Relaxed structures: W2GeSi3

The amount of Bi in W2GeSi3 was varied, by putting it in place of one Ge atom in cells of 36 and 24 atoms. In each cell the atoms and the lattice relaxed.

Bi substituting for Ge in W2GeSi3 (Amm2), 16.7% Bi, relaxed in PBEsol (GPAW):
{"group": "Imm2", "cell": {"a": 9.195, "b": 13.814, "c": 7.996}, "sites": [["Bi", "2a", 0, 0, 0.6713], ["Ge", "2b", 0, 0.5, 0.1658], ["Ge", "4d", 0, 0.1676, 0.1668], ["Ge", "4d", 0, 0.3346, 0.6658], ["Si", "2a", 0, 0, 0.3279], ["Si", "2b", 0, 0.5, 0.8327], ["Si", "4c", 0.2402, 0.5, 0.3445], ["Si", "4c", 0.2496, 0, 0.1657], ["Si", "4d", 0, 0.1743, 0.8406], ["Si", "4d", 0, 0.3339, 0.3339], ["Si", "8e", 0.249, 0.3326, 0.1633], ["Si", "8e", 0.2499, 0.3331, 0.8363], ["W", "2a", 0, 0, 0.011], ["W", "2b", 0, 0.5, 0.5023], ["W", "4c", 0.2442, 0.5, 0.9907], ["W", "4d", 0, 0.1715, 0.497], ["W", "4d", 0, 0.3345, 0.0012], ["W", "8e", 0.2499, 0.1667, 0.9947]]}

Bi substituting for Ge in W2GeSi3 (Amm2), 25% Bi, relaxed in PBEsol (GPAW):
24
Lattice="-4.6118 4.6208 0 4.6118 4.6208 0 0 0 -8.0317" pbc="T T T"
W 0 0 -7.955
W 0 4.621 -8.013
Ge 0 2.309 -6.688
Si -2.309 4.621 -6.699
Si 2.309 4.621 -6.699
Ge 0 6.933 -6.688
Si 0 0 -5.399
Si 0 4.621 -5.376
Si -2.306 2.31 -5.337
Si 2.306 2.31 -5.337
W -2.256 4.621 -4.095
W 2.256 4.621 -4.095
W 0 2.369 -4.049
W 0 6.873 -4.049
Si -2.306 2.31 -2.716
Si 2.306 2.31 -2.716
Ge 0 4.621 -2.703
Bi 0 0 -2.649
Si 0 2.403 -1.277
Si 0 6.839 -1.277
Si -2.223 4.621 -1.244
Si 2.223 4.621 -1.244
W -2.306 2.31 -0.038
W 2.306 2.31 -0.038
